Relaxed structures: MgHgF4

Biaxial strain was applied to MgHgF4 in the (100) plane. Positive strain is tensile. Indices refer to the conventional cell of the ordered crystal (Cmmm). On the tetragonal axes of the simpler crystal in which Mg and Hg aren't told apart, (100) is of the type {110}. The atoms and the rest of the lattice relaxed, so that the only stress is the imposed one.

MgHgF4 (Cmmm), -1.6% biaxial strain in the (100) plane, relaxed in PBE (VASP):
{"group": "Cmmm", "cell": {"a": 7.155, "b": 7.262, "c": 3.247}, "sites": [["F", "4h", 0.2265, 0, 0.5], ["F", "4i", 0, 0.3251, 0], ["Hg", "2a", 0, 0, 0], ["Mg", "2c", 0, 0.5, 0.5]]}

MgHgF4 (Cmmm), -0.8% biaxial strain in the (100) plane, relaxed in PBE (VASP):
{"group": "Cmmm", "cell": {"a": 7.213, "b": 7.229, "c": 3.274}, "sites": [["F", "4h", 0.2265, 0, 0.5], ["F", "4i", 0, 0.3251, 0], ["Hg", "2a", 0, 0, 0], ["Mg", "2c", 0, 0.5, 0.5]]}

MgHgF4 (Cmmm), +0.8% biaxial strain in the (100) plane, relaxed in PBE (VASP):
{"group": "Cmmm", "cell": {"a": 7.16, "b": 7.329, "c": 3.326}, "sites": [["F", "4g", 0.1753, 0.5, 0], ["F", "4j", 0, 0.2269, 0.5], ["Hg", "2a", 0, 0, 0], ["Mg", "2c", 0, 0.5, 0.5]]}

MgHgF4 (Cmmm), +1.6% biaxial strain in the (100) plane, relaxed in PBE (VASP):
{"group": "Cmmm", "cell": {"a": 7.128, "b": 7.388, "c": 3.353}, "sites": [["F", "4g", 0.1755, 0.5, 0], ["F", "4j", 0, 0.2272, 0.5], ["Hg", "2a", 0, 0, 0], ["Mg", "2c", 0, 0.5, 0.5]]}

MgHgF4 (Cmmm), +1.6% biaxial strain in the (100) plane, other dimensions held, relaxed in PBE (VASP):
{"group": "Cmmm", "cell": {"a": 7.193, "b": 7.388, "c": 3.353}, "sites": [["F", "4g", 0.1751, 0.5, 0], ["F", "4j", 0, 0.2263, 0.5], ["Hg", "2a", 0, 0, 0], ["Mg", "2c", 0, 0.5, 0.5]]}
